Relaxed structures: Sn3Ge12Si

In Sn3Ge12Si, every Si atom was replaced by C or Pb. Each began in the structure of Sn3Ge12Si, and the atoms and the lattice relaxed within its symmetry.

Sn3Ge12Si (P3m1), relaxed in PBEsol (VASP):
{"group": "P3m1", "cell": {"a": 4.109, "c": 27.042}, "sites": [["Ge", "1a", 0, 0, 0.0346], ["Ge", "1a", 0, 0, 0.1986], ["Ge", "1a", 0, 0, 0.4533], ["Ge", "1a", 0, 0, 0.708], ["Ge", "1a", 0, 0, 0.7987], ["Ge", "1b", "1/3", "2/3", 0.1698], ["Ge", "1b", "1/3", "2/3", 0.588], ["Ge", "1b", "1/3", "2/3", 0.6792], ["Ge", "1c", "2/3", "1/3", 0.3331], ["Ge", "1c", "2/3", "1/3", 0.4244], ["Ge", "1c", "2/3", "1/3", 0.8276], ["Ge", "1c", "2/3", "1/3", 0.9197], ["Si", "1a", 0, 0, 0.9465], ["Sn", "1a", 0, 0, 0.296], ["Sn", "1a", 0, 0, 0.5507], ["Sn", "1b", "1/3", "2/3", 0.0717]]}

Sn3Ge12Si (P3m1), relaxed in SCAN+rVV10 (VASP):
{"group": "P3m1", "cell": {"a": 4.093, "c": 26.98}, "sites": [["Ge", "1a", 0, 0, 0.0344], ["Ge", "1a", 0, 0, 0.1986], ["Ge", "1a", 0, 0, 0.4536], ["Ge", "1a", 0, 0, 0.708], ["Ge", "1a", 0, 0, 0.7986], ["Ge", "1b", "1/3", "2/3", 0.1697], ["Ge", "1b", "1/3", "2/3", 0.5881], ["Ge", "1b", "1/3", "2/3", 0.6791], ["Ge", "1c", "2/3", "1/3", 0.3335], ["Ge", "1c", "2/3", "1/3", 0.4246], ["Ge", "1c", "2/3", "1/3", 0.8275], ["Ge", "1c", "2/3", "1/3", 0.9193], ["Si", "1a", 0, 0, 0.9463], ["Sn", "1a", 0, 0, 0.2962], ["Sn", "1a", 0, 0, 0.551], ["Sn", "1b", "1/3", "2/3", 0.0715]]}

Sn3Ge12Si (P3m1), relaxed in BLYP (SIESTA):
{"group": "P3m1", "cell": {"a": 4.288, "c": 28.185}, "sites": [["Ge", "1a", 0, 0, 0.035], ["Ge", "1a", 0, 0, 0.1989], ["Ge", "1a", 0, 0, 0.4534], ["Ge", "1a", 0, 0, 0.7079], ["Ge", "1a", 0, 0, 0.7987], ["Ge", "1b", "1/3", "2/3", 0.1697], ["Ge", "1b", "1/3", "2/3", 0.5872], ["Ge", "1b", "1/3", "2/3", 0.6786], ["Ge", "1c", "2/3", "1/3", 0.3327], ["Ge", "1c", "2/3", "1/3", 0.4241], ["Ge", "1c", "2/3", "1/3", 0.828], ["Ge", "1c", "2/3", "1/3", 0.92], ["Si", "1a", 0, 0, 0.9473], ["Sn", "1a", 0, 0, 0.2965], ["Sn", "1a", 0, 0, 0.5509], ["Sn", "1b", "1/3", "2/3", 0.0713]]}

Sn3Ge12C (P3m1), unstable to distortion according to a learned potential, relaxed in PBEsol (VASP):
{"group": "P3m1", "cell": {"a": 4.036, "c": 26.725}, "sites": [["C", "1a", 0, 0, 0.9483], ["Ge", "1a", 0, 0, 0.0217], ["Ge", "1a", 0, 0, 0.1931], ["Ge", "1a", 0, 0, 0.4534], ["Ge", "1a", 0, 0, 0.7141], ["Ge", "1a", 0, 0, 0.8059], ["Ge", "1b", "1/3", "2/3", 0.1626], ["Ge", "1b", "1/3", "2/3", 0.5915], ["Ge", "1b", "1/3", "2/3", 0.6835], ["Ge", "1c", "2/3", "1/3", 0.3309], ["Ge", "1c", "2/3", "1/3", 0.423], ["Ge", "1c", "2/3", "1/3", 0.836], ["Ge", "1c", "2/3", "1/3", 0.9292], ["Sn", "1a", 0, 0, 0.2914], ["Sn", "1a", 0, 0, 0.5518], ["Sn", "1b", "1/3", "2/3", 0.0636]]}

Sn3Ge12C (P3m1), unstable to distortion according to a learned potential, relaxed in SCAN+rVV10 (VASP):
{"group": "P3m1", "cell": {"a": 4.035, "c": 26.577}, "sites": [["C", "1a", 0, 0, 0.9493], ["Ge", "1a", 0, 0, 0.0231], ["Ge", "1a", 0, 0, 0.1931], ["Ge", "1a", 0, 0, 0.4528], ["Ge", "1a", 0, 0, 0.7135], ["Ge", "1a", 0, 0, 0.806], ["Ge", "1b", "1/3", "2/3", 0.1633], ["Ge", "1b", "1/3", "2/3", 0.5904], ["Ge", "1b", "1/3", "2/3", 0.6831], ["Ge", "1c", "2/3", "1/3", 0.3302], ["Ge", "1c", "2/3", "1/3", 0.4227], ["Ge", "1c", "2/3", "1/3", 0.8362], ["Ge", "1c", "2/3", "1/3", 0.9296], ["Sn", "1a", 0, 0, 0.2913], ["Sn", "1a", 0, 0, 0.5512], ["Sn", "1b", "1/3", "2/3", 0.0643]]}

Sn3Ge12C (P3m1), unstable to distortion according to a learned potential, relaxed in BLYP (SIESTA):
{"group": "P3m1", "cell": {"a": 4.23, "c": 27.806}, "sites": [["C", "1a", 0, 0, 0.9504], ["Ge", "1a", 0, 0, 0.0228], ["Ge", "1a", 0, 0, 0.1935], ["Ge", "1a", 0, 0, 0.4533], ["Ge", "1a", 0, 0, 0.7132], ["Ge", "1a", 0, 0, 0.8052], ["Ge", "1b", "1/3", "2/3", 0.1631], ["Ge", "1b", "1/3", "2/3", 0.5902], ["Ge", "1b", "1/3", "2/3", 0.6827], ["Ge", "1c", "2/3", "1/3", 0.3303], ["Ge", "1c", "2/3", "1/3", 0.423], ["Ge", "1c", "2/3", "1/3", 0.8353], ["Ge", "1c", "2/3", "1/3", 0.929], ["Sn", "1a", 0, 0, 0.2924], ["Sn", "1a", 0, 0, 0.552], ["Sn", "1b", "1/3", "2/3", 0.0635]]}

Sn3Ge12Pb (P3m1), relaxed in PBEsol (VASP):
{"group": "P3m1", "cell": {"a": 4.173, "c": 27.573}, "sites": [["Ge", "1a", 0, 0, 0.0459], ["Ge", "1a", 0, 0, 0.2053], ["Ge", "1a", 0, 0, 0.4534], ["Ge", "1a", 0, 0, 0.7015], ["Ge", "1a", 0, 0, 0.7906], ["Ge", "1b", "1/3", "2/3", 0.178], ["Ge", "1b", "1/3", "2/3", 0.5842], ["Ge", "1b", "1/3", "2/3", 0.6739], ["Ge", "1c", "2/3", "1/3", 0.336], ["Ge", "1c", "2/3", "1/3", 0.4259], ["Ge", "1c", "2/3", "1/3", 0.8182], ["Ge", "1c", "2/3", "1/3", 0.9077], ["Pb", "1a", 0, 0, 0.9483], ["Sn", "1a", 0, 0, 0.3011], ["Sn", "1a", 0, 0, 0.549], ["Sn", "1b", "1/3", "2/3", 0.081]]}

Sn3Ge12Pb (P3m1), relaxed in SCAN+rVV10 (VASP):
{"group": "P3m1", "cell": {"a": 4.153, "c": 27.466}, "sites": [["Ge", "1a", 0, 0, 0.0455], ["Ge", "1a", 0, 0, 0.2043], ["Ge", "1a", 0, 0, 0.4531], ["Ge", "1a", 0, 0, 0.7023], ["Ge", "1a", 0, 0, 0.7913], ["Ge", "1b", "1/3", "2/3", 0.1775], ["Ge", "1b", "1/3", "2/3", 0.5846], ["Ge", "1b", "1/3", "2/3", 0.6744], ["Ge", "1c", "2/3", "1/3", 0.3351], ["Ge", "1c", "2/3", "1/3", 0.4251], ["Ge", "1c", "2/3", "1/3", 0.8192], ["Ge", "1c", "2/3", "1/3", 0.909], ["Pb", "1a", 0, 0, 0.9484], ["Sn", "1a", 0, 0, 0.3001], ["Sn", "1a", 0, 0, 0.5494], ["Sn", "1b", "1/3", "2/3", 0.0807]]}

Sn3Ge12Pb (P3m1), relaxed in BLYP (SIESTA):
{"group": "P3m1", "cell": {"a": 4.366, "c": 28.787}, "sites": [["Ge", "1a", 0, 0, 0.0464], ["Ge", "1a", 0, 0, 0.2058], ["Ge", "1a", 0, 0, 0.4537], ["Ge", "1a", 0, 0, 0.7015], ["Ge", "1a", 0, 0, 0.7903], ["Ge", "1b", "1/3", "2/3", 0.1779], ["Ge", "1b", "1/3", "2/3", 0.5835], ["Ge", "1b", "1/3", "2/3", 0.6734], ["Ge", "1c", "2/3", "1/3", 0.3355], ["Ge", "1c", "2/3", "1/3", 0.4257], ["Ge", "1c", "2/3", "1/3", 0.8185], ["Ge", "1c", "2/3", "1/3", 0.9082], ["Pb", "1a", 0, 0, 0.9482], ["Sn", "1a", 0, 0, 0.3015], ["Sn", "1a", 0, 0, 0.5493], ["Sn", "1b", "1/3", "2/3", 0.0806]]}
